Ti2P3I3 (Pm)

This crystal was modelled from Hf2P3I3 (Pm; itself made from HfS3 by substitution) by replacing Hf by Ti.

VASP relaxed the cell in r2SCAN+D3(BJ), with PBE PAW potentials (P, Ti_sv, I), a 450 eV cutoff, Gaussian smearing of 0.1 eV. A copy was also relaxed with PBE+D3(BJ) (VASP).

Computing times, on virtual CPUs of a shared server
Method | k-points | One run
r2SCAN+D3(BJ) (VASP) | 6×9×4 | 3.4 min on 4 CPUs
PBE+D3(BJ) (VASP) | 6×9×4 | 3.5 min on 1 CPU
MS2 (VASP) | 6×9×4 | 6.1 min on 4 CPUs
One run is the wall time to compute the 8-atom cell from scratch, at fixed geometry with those k-points, plus any analysis of its bands, orbitals and charges, which differs between methods.

The cell's proportions changed by 83% as it relaxed. The formation energy's elemental references include the I2 molecule and orthorhombic P.

The crystal is monoclinic (Pm). Its primitive cell in extended XYZ format, in Å:
8
Lattice="8.5858 0 0.9769 0 3.4704 0 0.5058 0 7.05" pbc="T T T"
P 0.386 1.735 0.76
P 8.829 0 7.422
P 3.492 0 6.498
I 2.249 0 3.384
I 6.894 1.735 4.631
I 5.267 1.735 1.338
Ti 2.155 1.735 5.622
Ti 7.094 0 2.452

Method | Formation energy (eV/atom) | Volume per atom (Å³)
r2SCAN+D3(BJ) | −0.591 | 26.04
PBE+D3(BJ) | −0.554 | 23.98

It has no band gap in r2SCAN+D3(BJ).